Relaxed structures: Ti4MoC4

Films of Ti4MoC4 with (100) faces were cut to different thicknesses. Each has the bulk's composition, and bare surfaces. Indices refer to the conventional cell of the ordered crystal (I4/m). The in-plane lattice was held at the bulk's, and all atoms relaxed.

The (100) surface of Ti4MoC4 (I4/m), 6.8 Å film, relaxed in r2SCAN:
18
Lattice="4.3459 0 0 0 6.7996 0 0 0 19.0999" pbc="T T F"
C 0 0.498 6.496
Ti 2.173 0.516 6.585
C 2.173 5.323 7.112
Ti 0 5.488 7.263
Mo 2.173 3.488 8.037
C 2.173 1.42 8.424
Ti 0 1.328 8.486
C 0 6.149 9.195
Ti 2.173 6.134 9.225
Ti 0 4.066 9.875
C 2.173 4.051 9.905
Ti 2.173 2.072 10.614
C 0 1.98 10.676
Mo 0 6.711 11.063
Ti 2.173 4.712 11.837
C 0 4.877 11.988
Ti 0 2.884 12.515
C 2.173 2.902 12.604

The (100) surface of Ti4MoC4 (I4/m), 6.8 Å film, relaxed in PBEsol:
18
Lattice="4.3066 0 0 0 6.7504 0 0 0 19.0999" pbc="T T F"
C 0 0.503 6.517
Ti 2.153 0.533 6.606
C 2.153 5.296 7.128
Ti 0 5.443 7.277
Mo 2.153 3.46 8.036
C 2.153 1.404 8.45
Ti 0 1.322 8.501
C 0 6.101 9.2
Ti 2.153 6.085 9.218
Ti 0 4.04 9.881
C 2.153 4.025 9.9
C 0 1.971 10.65
Ti 2.153 2.054 10.599
Mo 0 6.665 11.064
Ti 2.153 4.683 11.823
C 0 4.829 11.972
Ti 0 2.842 12.494
C 2.153 2.872 12.583

The (100) surface of Ti4MoC4 (I4/m), 10.1 Å film, relaxed in r2SCAN:
27
Lattice="4.3459 0 0 0 6.7996 0 0 0 22.4752" pbc="T T F"
C 0 0.483 6.488
Ti 2.173 0.538 6.575
C 2.173 5.351 7.144
Ti 0 5.49 7.259
Mo 2.173 3.508 8.025
C 2.173 1.415 8.4
Ti 0 1.309 8.506
Ti 2.173 6.133 9.231
C 0 6.155 9.199
C 2.173 4.089 9.88
Ti 0 4.144 9.961
C 0 2.018 10.546
Ti 2.173 2.09 10.516
Mo 0 0 11.238
C 0 4.782 11.929
Ti 2.173 4.709 11.959
Ti 0 2.656 12.515
C 2.173 2.71 12.595
Ti 2.173 0.666 13.245
C 0 0.645 13.276
Ti 0 5.49 13.969
C 2.173 5.385 14.075
Mo 2.173 3.291 14.45
Ti 0 1.31 15.216
C 2.173 1.449 15.331
Ti 2.173 6.261 15.901
C 0 6.317 15.988

The (100) surface of Ti4MoC4 (I4/m), 10.1 Å film, relaxed in PBEsol:
27
Lattice="4.3066 0 0 0 6.7504 0 0 0 22.4752" pbc="T T F"
C 0 0.486 6.521
Ti 2.153 0.548 6.603
C 2.153 5.317 7.166
Ti 0 5.441 7.288
Mo 2.153 3.477 8.037
C 2.153 1.399 8.431
Ti 0 1.303 8.525
C 0 6.108 9.215
Ti 2.153 6.088 9.241
C 2.153 4.061 9.892
Ti 0 4.112 9.965
C 0 2.007 10.546
Ti 2.153 2.071 10.521
Mo 0 0 11.238
C 0 4.744 11.929
Ti 2.153 4.679 11.954
Ti 0 2.639 12.51
C 2.153 2.69 12.583
Ti 2.153 0.662 13.234
C 0 0.643 13.26
Ti 0 5.447 13.951
C 2.153 5.351 14.045
Mo 2.153 3.273 14.438
Ti 0 1.309 15.188
C 2.153 1.433 15.309
Ti 2.153 6.202 15.872
C 0 6.264 15.954

The (100) surface of Ti4MoC4 (I4/m), 13.5 Å film, relaxed in r2SCAN:
36
Lattice="4.3459 0 0 0 6.7996 0 0 0 25.8504" pbc="T T F"
C 0 0.491 6.475
Ti 2.173 0.527 6.558
C 2.173 5.349 7.124
Ti 0 5.49 7.249
Mo 2.173 3.504 8.005
C 2.173 1.419 8.389
Ti 0 1.305 8.481
Ti 2.173 6.132 9.209
C 0 6.153 9.188
Ti 0 4.137 9.944
C 2.173 4.074 9.859
Ti 2.173 2.072 10.504
C 0 2.026 10.55
Mo 0 0.003 11.193
C 0 4.77 11.91
Ti 2.173 4.678 11.978
Ti 0 2.651 12.498
C 2.173 2.724 12.599
C 0 0.676 13.252
Ti 2.173 0.749 13.352
C 2.173 5.429 13.941
Ti 0 5.522 13.872
Mo 2.173 3.397 14.657
Ti 0 1.328 15.346
C 2.173 1.374 15.3
Ti 2.173 6.062 15.907
C 0 6.126 15.991
Ti 0 4.067 16.641
C 2.173 4.047 16.663
Ti 2.173 2.095 17.37
C 0 1.98 17.461
Mo 0 6.695 17.846
Ti 2.173 4.709 18.601
C 0 4.85 18.726
Ti 0 2.873 19.292
C 2.173 2.909 19.375

The (100) surface of Ti4MoC4 (I4/m), 13.5 Å film, relaxed in PBEsol:
36
Lattice="4.3066 0 0 0 6.7504 0 0 0 25.8504" pbc="T T F"
C 0 0.495 6.522
Ti 2.153 0.54 6.602
C 2.153 5.317 7.163
Ti 0 5.443 7.289
Mo 2.153 3.472 8.03
C 2.153 1.402 8.435
Ti 0 1.3 8.517
C 0 6.105 9.217
Ti 2.153 6.086 9.231
C 2.153 4.046 9.885
Ti 0 4.104 9.959
Ti 2.153 2.055 10.523
C 0 2.013 10.563
Mo 0 -0.001 11.217
C 0 4.732 11.916
Ti 2.153 4.652 11.976
Ti 0 2.638 12.509
C 2.153 2.704 12.598
C 0 0.671 13.253
Ti 2.153 0.737 13.341
C 2.153 5.394 13.934
Ti 0 5.474 13.874
Mo 2.153 3.376 14.634
Ti 0 1.32 15.327
C 2.153 1.363 15.288
Ti 2.153 6.022 15.892
C 0 6.079 15.965
Ti 0 4.04 16.619
C 2.153 4.021 16.633
Ti 2.153 2.075 17.333
C 0 1.973 17.416
Mo 0 6.653 17.82
Ti 2.153 4.682 18.561
C 0 4.808 18.688
Ti 0 2.836 19.248
C 2.153 2.88 19.329
